Ta4PtPd3Si4 (Pm)

This crystal was derived from Hf4PtPd3Si4 (Pm; itself made from HfPdSi by substitution) by replacing Hf by Ta.

Method
The DFT code relaxed the cell in PBE, with the DFT code's soft PAW datasets, plane waves to 420 eV, Gaussian smearing of 0.1 eV. A copy was also relaxed with the machine-learned potential SevenNet-0.

Computing times, on virtual CPUs of a shared Intel Xeon (Granite Rapids) server
Method | k-points | One run
PBE | 5×8×4 | 3.2 min on 1 CPU
r2SCAN | 5×8×4 | 93 s on 1 CPU
SevenNet-0 | n/a | under 1 s on 1 CPU
One run is the wall time to compute the 12-atom cell from scratch, at fixed geometry with those k-points, plus any analysis of its bands, orbitals and charges, which differs between methods.

The density of states is a broadened average over interpolated bands, and can be 20% or more from the value at the Fermi level itself.

Properties
Property | Method and value
Formation energy (eV/atom) | PBE gives −0.636, SevenNet-0 gives −0.702
Volume per atom (Å³) | PBE gives 15.24, SevenNet-0 gives 15.29
Bulk modulus (GPa) | SevenNet-0 gives 194
Density of states within 0.4 eV of E_F (states/eV per atom) | PBE gives 0.53

It has no band gap in PBE.

Stability
At 0 K, SevenNet-0 finds no imaginary vibration in a supercell of 48 atoms.

Structure
Monoclinic, Pm (No. 6), with a = 6.466 Å, b = 3.780 Å, c = 7.482 Å, β = 90.2°
Si 1a (0.269, 0, 0.868), 1b (0.731, 1/2, 0.130), 1a (0.770, 0, 0.630), 1b (0.231, 1/2, 0.372)
Pd 1b (0.851, 1/2, 0.434), 1a (0.150, 0, 0.566), 1a (0.649, 0, 0.936)
Ta 1a (0.525, 0, 0.337), 1b (0.477, 1/2, 0.663), 1a (0.028, 0, 0.161), 1b (0.971, 1/2, 0.839)
Pt 1b (0.349, 1/2, 0.064)